Crystal record: ZrVTi2Si4 (Pmmm)

ZrVTi2Si4 was modelled from ZrNbTi2Si4 (Pmm2; itself made from TiSi by substitution) by replacing Nb by V.

GPAW relaxed the cell in PBEsol, with GPAW's PBE PAW data sets, plane waves to 550 eV, Gaussian smearing of 0.1 eV. A copy was also relaxed with the machine-learned potential PET-OMat-S.

Computing times, on virtual CPUs of a shared server
Method | k-points | One run
PBEsol (GPAW) | 11×5×9 | 2.8 min on 4 CPUs
PET-OMat-S | n/a | 1.1 s on 1 CPU
One run is the wall time to compute the 8-atom cell from scratch, at fixed geometry with those k-points, plus any analysis of its bands, orbitals and charges, which differs between methods.

A machine-learned potential finds that this structure, once disturbed, distorts and gains at least 234 meV per atom. The density of states is a broadened average over interpolated bands, and can be 20% or more from the value at the Fermi level itself.

The crystal is orthorhombic, Pmmm (No. 47), with a = 3.592 Å, b = 4.290 Å, c = 7.620 Å. Its sites are Si 2q (0, 0, 0.241), 2t (1/2, 1/2, 0.248); Ti 1b (1/2, 0, 0), 1e (0, 1/2, 0); Zr 1d (1/2, 0, 1/2); V 1g (0, 1/2, 1/2).

At 0 K, PET-OMat-S finds it unstable against strain.

Formation energy (eV/atom): PBEsol gives −0.510, PET-OMat-S gives −0.439
Volume per atom (Å³): PBEsol gives 14.67, PET-OMat-S gives 15.19
Density of states at E_F (states/eV per atom): PBEsol gives 0.65

It has no band gap in PBEsol, and the states at the Fermi level are mainly V d and Ti d.